Orthorhombic LaY4 from first principles

LaY4 was built from LaY4 (R-3m) by relaxing it anew from a structure of space group Cmmm.

Our DFT code relaxed the cell in r2SCAN, with our DFT code's soft PAW datasets, plane waves to 500 eV, Gaussian smearing of 0.1 eV. A copy was also relaxed with the hybrid HSE06 (our DFT code), PBEsol (our DFT code) and the machine-learned potential PET-OMat-S.

Computing times, on virtual CPUs of a shared AMD EPYC server
Method | k-points | One run
r2SCAN (our DFT code) | 7×7×11 | 75 s on 1 CPU
PBEsol (our DFT code) | 7×7×11 | 33 s on 1 CPU
MS-PBEl (VASP) | 7×7×11 | not given
r2SCAN+D3(BJ)-ATM (our DFT code) | 7×7×11 | 46 s on 1 CPU
HSE06 (our DFT code) | 6×6×9 | 51 s on 6 CPUs
PET-OMat-S | n/a | under 1 s on 1 CPU
One run is the wall time to compute the 5-atom cell from scratch, at fixed geometry with those k-points, plus any analysis of its bands, orbitals and charges, which differs between methods.

HSE06 tends to make a metal's bands too wide and its moments too large, so a GGA is often nearer to measurement. The density of states is a broadened average over interpolated bands, and can be 20% or more from the value at the Fermi level itself.

data_LaY4
_symmetry_space_group_name_H-M 'Cmmm'
_symmetry_Int_Tables_number 65
_cell_length_a 5.571
_cell_length_b 17.046
_cell_length_c 3.592
_cell_angle_alpha 90
_cell_angle_beta 90
_cell_angle_gamma 90
loop_
_atom_site_label
_atom_site_fract_x
_atom_site_fract_y
_atom_site_fract_z
Y1 0 0.2017 0
Y2 0 0.388 0.5
La1 0 0 0

At 0 K, PBEsol finds no imaginary vibration at the zone centre, though PET-OMat-S finds a vibration that is very soft or unstable. In r2SCAN it is unstable against its elements.

Property | r2SCAN | HSE06 | PBEsol | PET-OMat-S
Formation energy (eV/atom) | 0.027 | 0.020 | 0.034 | 0.037
Volume per atom (Å³) | 34.11 | 34.68 | 31.73 | 33.57
Bulk modulus (GPa) | 35 | 35 | 38 | 31
Density of states at E_F (states/eV per atom) | 1.56 | 1.19 | 1.59 | n/a
Shear modulus (GPa) | 22 | 24 | 24 | 17
Debye temperature from elasticity (K) | 219 | 225 | 225 | 192
Highest phonon at Γ (cm⁻¹) | n/a | 168 | 166 | 155

It has no band gap in r2SCAN. It has none in HSE06 either.

A sample of this composition has been made, with a cell that fits P63/mmc (Semenok et al., 2020).